Relaxed structures: Si2GeSn

In Si2GeSn, one Si atom in 18 (next to 1 Si and 3 Sn) was replaced by B, Al or Ga. All runs used one cell of 36 atoms, in which the atoms and the lattice relaxed.

B substituting for Si (next to 1 Si and 3 Sn) in Si2GeSn (P3m1), 1 in 18, relaxed in PBE (VASP):
{"group": "R3m", "cell": {"a": 12.208, "c": 20.256}, "sites": [["B", "3a", 0, 0, 0.9734], ["Ge", "9b", 0.109, 0.2179, 0.1228], ["Ge", "9b", 0.1102, 0.2205, 0.7961], ["Ge", "9b", 0.1109, 0.5554, 0.1259], ["Si", "3a", 0, 0, 0.0744], ["Si", "3a", 0, 0, 0.3059], ["Si", "3a", 0, 0, 0.4222], ["Si", "3a", 0, 0, 0.6397], ["Si", "3a", 0, 0, 0.7557], ["Si", "18c", 0.0004, 0.3325, 0.7557], ["Si", "18c", 0.0014, 0.3366, 0.6389], ["Sn", "9b", 0.0999, 0.1999, 0.9295], ["Sn", "9b", 0.1104, 0.5552, 0.2576], ["Sn", "9b", 0.1106, 0.2212, 0.2553]]}

Al substituting for Si (next to 1 Si and 3 Sn) in Si2GeSn (P3m1), 1 in 18, spin-polarized, relaxed in PBE (VASP):
{"group": "R3m", "cell": {"a": 12.331, "c": 20.465}, "sites": [["Al", "3a", 0, 0, 0.9748], ["Ge", "9b", 0.1094, 0.5547, 0.458], ["Ge", "9b", 0.1106, 0.5553, 0.1258], ["Ge", "9b", 0.1111, 0.5555, 0.7943], ["Si", "3a", 0, 0, 0.0931], ["Si", "3a", 0, 0, 0.3058], ["Si", "3a", 0, 0, 0.4221], ["Si", "3a", 0, 0, 0.6386], ["Si", "3a", 0, 0, 0.7548], ["Si", "18c", 0.0005, 0.335, 0.6389], ["Si", "18c", 0.0006, 0.3327, 0.0881], ["Sn", "9b", 0.11, 0.555, 0.9253], ["Sn", "9b", 0.1102, 0.5551, 0.2578], ["Sn", "9b", 0.1104, 0.5552, 0.5885]]}

Ga substituting for Si (next to 1 Si and 3 Sn) in Si2GeSn (P3m1), 1 in 18, spin-polarized, relaxed in PBE (VASP):
{"group": "R3m", "cell": {"a": 12.324, "c": 20.446}, "sites": [["Ga", "3a", 0, 0, 0.3081], ["Ge", "9b", 0.1098, 0.5549, 0.7917], ["Ge", "9b", 0.1107, 0.5553, 0.4592], ["Ge", "9b", 0.111, 0.222, 0.4605], ["Si", "3a", 0, 0, 0.0883], ["Si", "3a", 0, 0, 0.4249], ["Si", "3a", 0, 0, 0.6391], ["Si", "3a", 0, 0, 0.7554], ["Si", "3a", 0, 0, 0.972], ["Si", "18c", 0.0004, 0.3327, 0.4215], ["Si", "18c", 0.0005, 0.3349, 0.9722], ["Sn", "9b", 0.1103, 0.5551, 0.2582], ["Sn", "9b", 0.1103, 0.5551, 0.5911], ["Sn", "9b", 0.1108, 0.2217, 0.2559]]}
